Monoclinic CsRb5Au2Br4 from first principles

CsRb5Au2Br4 was modelled from Rb3AuBr2 (Immm) by replacing 16.7% of the Rb by Cs in an ordered pattern.

How was it computed?
Structure relaxed by r2SCAN in our DFT code. Also run on that structure: G0W0@HSE06 (VASP). Relaxed separately: PBEsol (our DFT code).

Computing times, on virtual CPUs of a shared AMD EPYC server
Method | k-points | One run
r2SCAN (our DFT code) | 3×3×3 | 70 s on 1 CPU
PBEsol (our DFT code) | 3×3×3 | 39 s on 1 CPU
HSE06 (VASP) | 2×2×2 | not given
HISS+SOC (our DFT code) | 2×2×2 | 1.7 min on 4 CPUs
G0W0@HSE06 (VASP) | 1×1×1 | not given
evGW0@PBEsol (VASP) | 1×1×1 | not given
One run is the wall time to compute the 12-atom cell from scratch, at fixed geometry with those k-points, plus any analysis of its bands, orbitals and charges, which differs between methods.

The G0W0@HSE06 gap is rough, as its basis and k-mesh aren't fully converged. The formation energy's elemental references include the Br2 molecule.

Where are the atoms?
The crystal is monoclinic (C2/m). Its primitive cell in extended XYZ format, in Å:
12
Lattice="4.9485 6.9842 0 4.9463 -6.9826 0 -2.4743 -3.4921 -7.4555" pbc="T T T"
Br 4.887 -3.5 -4.91
Br 0.06 -3.483 -4.91
Br 7.361 -0.008 -2.545
Br 2.534 0.01 -2.545
Cs 0 0 0
Rb 4.947 0.001 0
Rb 2.473 -3.491 -2.484
Rb 2.474 3.492 -2.529
Rb 0 0 -4.926
Rb 4.947 0.001 -4.971
Au 4.967 -3.434 0
Au 4.927 3.436 0

What is known of its stability?
At 0 K, r2SCAN finds no imaginary vibration at the zone centre.

What does the calculation predict?
Band gap (eV): r2SCAN gives 3.53, G0W0@HSE06 gives 5.59, PBEsol gives 3.21
Formation energy (eV/atom): r2SCAN gives −1.475, PBEsol gives −1.258
Volume per atom (Å³): r2SCAN gives 42.93, PBEsol gives 41.27
Mean static permittivity: r2SCAN gives 5.3, PBEsol gives 5.8

In r2SCAN the gap is direct in this ordered cell; the valence edge is mainly Au s. The self-consistent evGW0@PBEsol in the program VASP gives a band gap of 5.55 eV.